Relaxed structures: Mg4Nb2O9

In Mg4Nb2O9, every O atom was replaced by S or Se. Each began in the structure of Mg4Nb2O9, and the atoms and the lattice relaxed within its symmetry.

Mg4Nb2S9 (P63/m), unstable to distortion according to a learned potential, relaxed in PBEsol (Quantum ESPRESSO):
{"group": "P6_3/m", "cell": {"a": 6.337, "c": 17.416}, "sites": [["Mg", "2a", 0, 0, 0.25], ["Mg", "2b", 0, 0, 0], ["Mg", "4f", "1/3", "2/3", 0.1573], ["Nb", "4f", "1/3", "2/3", 0.6428], ["S", "6h", 0.0171, 0.6302, 0.75], ["S", "12i", 0.0129, 0.3369, 0.5852]]}

Mg4Nb2S9 (P63/m), unstable to distortion according to a learned potential, relaxed in r2SCAN (VASP):
{"group": "P6_3/m", "cell": {"a": 6.367, "c": 17.598}, "sites": [["Mg", "2a", 0, 0, 0.25], ["Mg", "2b", 0, 0, 0], ["Mg", "4f", "1/3", "2/3", 0.1577], ["Nb", "4f", "1/3", "2/3", 0.6424], ["S", "6h", 0.015, 0.6319, 0.75], ["S", "12i", 0.0129, 0.3381, 0.5855]]}

Mg4Nb2S9 (P63/m), unstable to distortion according to a learned potential, relaxed in TM (VASP):
{"group": "P6_3/m", "cell": {"a": 6.341, "c": 17.438}, "sites": [["Mg", "2a", 0, 0, 0.25], ["Mg", "2b", 0, 0, 0], ["Mg", "4f", "1/3", "2/3", 0.1575], ["Nb", "4f", "1/3", "2/3", 0.6422], ["S", "6h", 0.0145, 0.6302, 0.75], ["S", "12i", 0.0112, 0.336, 0.585]]}

Mg4Nb2Se9 (P63/m), unstable to distortion according to a learned potential, relaxed in PBEsol (Quantum ESPRESSO):
{"group": "P6_3/m", "cell": {"a": 6.658, "c": 18.224}, "sites": [["Mg", "2a", 0, 0, 0.25], ["Mg", "2b", 0, 0, 0], ["Mg", "4f", "1/3", "2/3", 0.1586], ["Nb", "4f", "1/3", "2/3", 0.642], ["Se", "6h", 0.0203, 0.6325, 0.75], ["Se", "12i", 0.01, 0.3387, 0.5833]]}

Mg4Nb2Se9 (P63/m), unstable to distortion according to a learned potential, relaxed in r2SCAN (VASP):
{"group": "P6_3/m", "cell": {"a": 6.691, "c": 18.463}, "sites": [["Mg", "2a", 0, 0, 0.25], ["Mg", "2b", 0, 0, 0], ["Mg", "4f", "1/3", "2/3", 0.1587], ["Nb", "4f", "1/3", "2/3", 0.642], ["Se", "6h", 0.0175, 0.6339, 0.75], ["Se", "12i", 0.0104, 0.3387, 0.5843]]}

Mg4Nb2Se9 (P63/m), unstable to distortion according to a learned potential, relaxed in TM (VASP):
{"group": "P6_3/m", "cell": {"a": 6.66, "c": 18.278}, "sites": [["Mg", "2a", 0, 0, 0.25], ["Mg", "2b", 0, 0, 0], ["Mg", "4f", "1/3", "2/3", 0.1589], ["Nb", "4f", "1/3", "2/3", 0.6418], ["Se", "6h", 0.0179, 0.6324, 0.75], ["Se", "12i", 0.0083, 0.3368, 0.5838]]}
